Relaxed structures: Br2Cl3F3

Biaxial strain was applied to Br2Cl3F3 in the (001) plane. Positive strain is tensile. Indices refer to the conventional cell of the ordered crystal (Cm). The atoms and the rest of the lattice relaxed, so that the only stress is the imposed one.

Br2Cl3F3 (Cm), unstable to distortion according to a learned potential, relaxed in PBE+D3(BJ) (VASP) (doubtful):
{"group": "Cm", "cell": {"a": 8.675, "b": 6.629, "c": 6.49, "beta": 92.48}, "sites": [["Br", "2a", 0.1705, 0, 0.7396], ["Br", "2a", 0.3238, 0.5, 0.2659], ["Cl", "2a", 0.09, 0, 0.1029], ["Cl", "2a", 0.1073, 0.5, 0.4452], ["Cl", "2a", 0.2113, 0.5, 0.9583], ["F", "2a", 0.2698, 0, 0.4912], ["F", "2a", 0.3649, 0, 0.8701], ["F", "2a", 0.4624, 0.5, 0.5867]]}

Br2Cl3F3 (Cm), +0.75% biaxial strain in the (001) plane, relaxed in PBE+D3(BJ) (VASP):
{"group": "Cm", "cell": {"a": 8.74, "b": 6.679, "c": 6.456, "beta": 92.43}, "sites": [["Br", "2a", 0.1708, 0, 0.7391], ["Br", "2a", 0.3235, 0.5, 0.2656], ["Cl", "2a", 0.0879, 0, 0.1028], ["Cl", "2a", 0.109, 0.5, 0.4477], ["Cl", "2a", 0.2108, 0.5, 0.957], ["F", "2a", 0.271, 0, 0.4905], ["F", "2a", 0.3629, 0, 0.8723], ["F", "2a", 0.4642, 0.5, 0.585]]}

Br2Cl3F3 (Cm), +1.5% biaxial strain in the (001) plane, relaxed in PBE+D3(BJ) (VASP):
{"group": "Cm", "cell": {"a": 8.805, "b": 6.729, "c": 6.422, "beta": 92.5}, "sites": [["Br", "2a", 0.171, 0, 0.7391], ["Br", "2a", 0.3232, 0.5, 0.2646], ["Cl", "2a", 0.0858, 0, 0.1032], ["Cl", "2a", 0.1105, 0.5, 0.4485], ["Cl", "2a", 0.2107, 0.5, 0.9544], ["F", "2a", 0.272, 0, 0.4908], ["F", "2a", 0.3608, 0, 0.876], ["F", "2a", 0.4661, 0.5, 0.5834]]}

Br2Cl3F3 (Cm), +2.25% biaxial strain in the (001) plane, relaxed in PBE+D3(BJ) (VASP) (doubtful):
{"group": "Cm", "cell": {"a": 8.87, "b": 6.779, "c": 6.393, "beta": 92.45}, "sites": [["Br", "2a", 0.171, 0, 0.7387], ["Br", "2a", 0.3231, 0.5, 0.2643], ["Cl", "2a", 0.0839, 0, 0.1032], ["Cl", "2a", 0.1122, 0.5, 0.4504], ["Cl", "2a", 0.2108, 0.5, 0.953], ["F", "2a", 0.2726, 0, 0.4902], ["F", "2a", 0.3587, 0, 0.878], ["F", "2a", 0.4678, 0.5, 0.5822]]}

Br2Cl3F3 (Cm), +2.25% biaxial strain in the (001) plane, other dimensions held, relaxed in PBE+D3(BJ) (VASP):
{"group": "Cm", "cell": {"a": 8.87, "b": 6.779, "c": 6.49, "beta": 92.54}, "sites": [["Br", "2a", 0.1693, 0, 0.7381], ["Br", "2a", 0.3255, 0.5, 0.2646], ["Cl", "2a", 0.0849, 0, 0.1013], ["Cl", "2a", 0.1154, 0.5, 0.4495], ["Cl", "2a", 0.2115, 0.5, 0.959], ["F", "2a", 0.2683, 0, 0.4922], ["F", "2a", 0.358, 0, 0.8728], ["F", "2a", 0.4669, 0.5, 0.5825]]}
